Relaxed structures: SnO2

Films of SnO2 with (110) faces were cut to different thicknesses. Each has the bulk's composition, and bare surfaces. The in-plane lattice was held at the bulk's, and all atoms relaxed.

The (110) surface of SnO2 (P42/mnm), 6.8 Å film, relaxed in r2SCAN (VASP):
12
Lattice="3.2078 0 0 0 6.7404 0 0 0 18.9909" pbc="T T F"
O 0 0 6.308
Sn 1.604 0 7.462
O 1.604 2.111 7.711
O 1.604 4.63 7.711
Sn 0 3.37 8.07
O 0 0 8.94
O 0 3.37 10.05
Sn 0 0 10.921
O 1.604 1.259 11.28
O 1.604 5.481 11.28
Sn 1.604 3.37 11.529
O 0 3.37 12.683

The (110) surface of SnO2 (P42/mnm), 6.8 Å film, relaxed in PBEsol (GPAW):
12
Lattice="3.206 0 0 0 6.7341 0 0 0 18.9909" pbc="T T F"
O 0 0 6.308
Sn 1.603 0 7.465
O 1.603 2.111 7.705
O 1.603 4.623 7.705
Sn 0 3.367 8.075
O 0 0 8.936
O 0 3.367 10.055
Sn 0 0 10.916
O 1.603 1.256 11.285
O 1.603 5.478 11.285
Sn 1.603 3.367 11.526
O 0 3.367 12.683

The (110) surface of SnO2 (P42/mnm), 10.1 Å film, relaxed in r2SCAN (VASP):
18
Lattice="3.2078 0 0 0 6.7404 0 0 0 22.3662" pbc="T T F"
O 0 0 6.489
O 1.604 2.121 7.645
O 1.604 4.62 7.645
Sn 1.604 0 7.663
Sn 0 3.37 7.882
O 0 0 9.12
O 0 3.37 9.878
Sn 0 0 11.183
O 1.604 1.337 11.183
Sn 1.604 3.37 11.183
O 1.604 5.404 11.183
O 0 3.37 12.488
O 0 0 13.246
Sn 0 3.37 14.484
Sn 1.604 0 14.703
O 1.604 2.121 14.722
O 1.604 4.62 14.722
O 0 0 15.877

The (110) surface of SnO2 (P42/mnm), 10.1 Å film, relaxed in PBEsol (GPAW):
18
Lattice="3.206 0 0 0 6.7341 0 0 0 22.3662" pbc="T T F"
O 0 0 6.495
O 1.603 2.119 7.63
O 1.603 4.615 7.63
Sn 1.603 0 7.671
Sn 0 3.367 7.883
O 0 0 9.121
O 0 3.367 9.88
Sn 0 0 11.183
O 1.603 1.334 11.183
Sn 1.603 3.367 11.183
O 1.603 5.4 11.183
O 0 3.367 12.486
O 0 0 13.245
Sn 0 3.367 14.483
Sn 1.603 0 14.695
O 1.603 2.119 14.736
O 1.603 4.615 14.736
O 0 0 15.871

The (110) surface of SnO2 (P42/mnm), 13.5 Å film, relaxed in r2SCAN (VASP):
24
Lattice="3.2078 0 0 0 6.7404 0 0 0 25.7414" pbc="T T F"
O 0 0 6.403
Sn 1.604 0 7.57
O 1.604 2.119 7.687
O 1.604 4.621 7.687
Sn 0 3.37 7.976
O 0 0 9.028
O 0 3.37 9.97
Sn 0 0 11.056
O 1.604 1.32 11.165
O 1.604 5.42 11.165
Sn 1.604 3.37 11.316
O 0 3.37 12.591
O 0 0 13.151
Sn 1.604 0 14.425
O 1.604 2.05 14.576
O 1.604 4.69 14.576
Sn 0 3.37 14.685
O 0 0 15.772
O 0 3.37 16.713
Sn 0 0 17.766
O 1.604 1.251 18.054
O 1.604 5.489 18.054
Sn 1.604 3.37 18.172
O 0 3.37 19.339

The (110) surface of SnO2 (P42/mnm), 13.5 Å film, relaxed in PBEsol (GPAW):
24
Lattice="3.206 0 0 0 6.7341 0 0 0 25.7414" pbc="T T F"
O 0 0 6.406
Sn 1.603 0 7.577
O 1.603 2.118 7.678
O 1.603 4.616 7.678
Sn 0 3.367 7.981
O 0 0 9.028
O 0 3.367 9.974
Sn 0 0 11.056
O 1.603 1.316 11.167
O 1.603 5.418 11.167
Sn 1.603 3.367 11.319
O 0 3.367 12.589
O 0 0 13.152
Sn 1.603 0 14.423
O 1.603 2.051 14.575
O 1.603 4.683 14.575
Sn 0 3.367 14.685
O 0 0 15.767
O 0 3.367 16.713
Sn 0 0 17.761
O 1.603 1.249 18.064
O 1.603 5.485 18.064
Sn 1.603 3.367 18.164
O 0 3.367 19.335
